Relaxed structures: ZrAg

In ZrAg, every Ag atom was replaced by S, Cu or In. Each began in the structure of ZrAg, and the atoms and the lattice relaxed within its symmetry.

ZrS (P4/nmm), relaxed in rVV10 (VASP):
{"group": "P4/nmm", "origin": 2, "cell": {"a": 3.625, "c": 5.633}, "sites": [["S", "2c", 0.25, 0.25, 0.3014], ["Zr", "2c", 0.25, 0.25, 0.8155]]}

ZrS (P4/nmm), relaxed in LDA (CP2K):
{"group": "P4/nmm", "origin": 2, "cell": {"a": 3.551, "c": 5.348}, "sites": [["S", "2c", 0.25, 0.25, 0.2954], ["Zr", "2c", 0.25, 0.25, 0.8073]]}

ZrCu (P4/nmm), relaxed in rVV10 (VASP):
{"group": "P4/nmm", "origin": 2, "cell": {"a": 3.331, "c": 6.445}, "sites": [["Cu", "2c", 0.25, 0.25, 0.402], ["Zr", "2c", 0.25, 0.25, 0.8408]]}

ZrCu (P4/nmm), relaxed in LDA (CP2K):
{"group": "P4/nmm", "origin": 2, "cell": {"a": 3.238, "c": 6.262}, "sites": [["Cu", "2c", 0.25, 0.25, 0.4035], ["Zr", "2c", 0.25, 0.25, 0.8394]]}

ZrIn (P4/nmm), unstable to distortion according to a learned potential, relaxed in PBEsol (our DFT code):
{"group": "P4/nmm", "origin": 2, "cell": {"a": 3.813, "c": 6.159}, "sites": [["In", "2c", 0.25, 0.25, 0.3727], ["Zr", "2c", 0.25, 0.25, 0.8887]]}

ZrIn (P4/nmm), unstable to distortion according to a learned potential, relaxed in rVV10 (VASP):
{"group": "P4/nmm", "origin": 2, "cell": {"a": 3.895, "c": 6.278}, "sites": [["In", "2c", 0.25, 0.25, 0.3716], ["Zr", "2c", 0.25, 0.25, 0.8871]]}

ZrIn (P4/nmm), unstable to distortion according to a learned potential, relaxed in r2SCAN (our DFT code):
{"group": "P4/nmm", "origin": 2, "cell": {"a": 3.87, "c": 6.194}, "sites": [["In", "2c", 0.25, 0.25, 0.3728], ["Zr", "2c", 0.25, 0.25, 0.8857]]}

ZrIn (P4/nmm), unstable to distortion according to a learned potential, relaxed in LDA (CP2K):
{"group": "P4/nmm", "origin": 2, "cell": {"a": 3.783, "c": 6.088}, "sites": [["In", "2c", 0.25, 0.25, 0.3734], ["Zr", "2c", 0.25, 0.25, 0.8895]]}

ZrIn (P4/nmm), held on the lattice of ZrAg, relaxed in PBEsol (our DFT code):
{"group": "P4/nmm", "origin": 2, "cell": {"a": 3.445, "c": 6.53}, "sites": [["In", "2c", 0.25, 0.25, 0.3737], ["Zr", "2c", 0.25, 0.25, 0.8867]]}

ZrIn (P4/nmm), held on the lattice of ZrAg, relaxed in rVV10 (VASP):
{"group": "P4/nmm", "origin": 2, "cell": {"a": 3.514, "c": 6.678}, "sites": [["In", "2c", 0.25, 0.25, 0.3737], ["Zr", "2c", 0.25, 0.25, 0.8846]]}

ZrIn (P4/nmm), held on the lattice of ZrAg, relaxed in r2SCAN (our DFT code):
{"group": "P4/nmm", "origin": 2, "cell": {"a": 3.478, "c": 6.617}, "sites": [["In", "2c", 0.25, 0.25, 0.3752], ["Zr", "2c", 0.25, 0.25, 0.8848]]}

ZrIn (P4/nmm), held on the lattice of ZrAg, relaxed in LDA (CP2K):
{"group": "P4/nmm", "origin": 2, "cell": {"a": 3.42, "c": 6.463}, "sites": [["In", "2c", 0.25, 0.25, 0.3734], ["Zr", "2c", 0.25, 0.25, 0.8876]]}
